Monoclinic Ru2SnSi from first principles

This crystal was built from Ru2GeSi (P21; itself made from RuSi by substitution) by replacing Ge by Sn.

How was it computed?
We optimised the atoms and lattice with plane-wave PBEsol in VASP, keeping the symmetry. For comparison we relaxed it with the machine-learned potential MACE-MPA-0.

Computing times, on virtual CPUs of a shared server
Method | k-points | One run
PBEsol (VASP) | 8×8×8 | 4.6 min on 2 CPUs
MACE-MPA-0 | n/a | under 1 s on 1 CPU
One run is the wall time to compute the 8-atom cell from scratch, at fixed geometry with those k-points, plus any analysis of its bands, orbitals and charges, which differs between methods.

Where are the atoms?
data_Ru2SnSi
_symmetry_space_group_name_H-M 'P21'
_symmetry_Int_Tables_number 4
_cell_length_a 4.885
_cell_length_b 4.959
_cell_length_c 4.967
_cell_angle_alpha 90
_cell_angle_beta 93.32
_cell_angle_gamma 90
loop_
_atom_site_label
_atom_site_fract_x
_atom_site_fract_y
_atom_site_fract_z
Si1 0.3342 0.3362 0.0795
Sn1 0.8348 0.1528 0.4096
Ru1 0.3724 0.134 0.639
Ru2 0.1401 0.8771 0.1026

What does the calculation predict?
Method | Formation energy (eV/atom) | Volume per atom (Å³) | Bulk modulus (GPa)
PBEsol | −0.288 | 15.01 | n/a
MACE-MPA-0 | −0.301 | 15.46 | 158

It has no band gap in PBEsol.

What is known of its stability?
At 0 K, MACE-MPA-0 finds no imaginary vibration in a supercell of 64 atoms.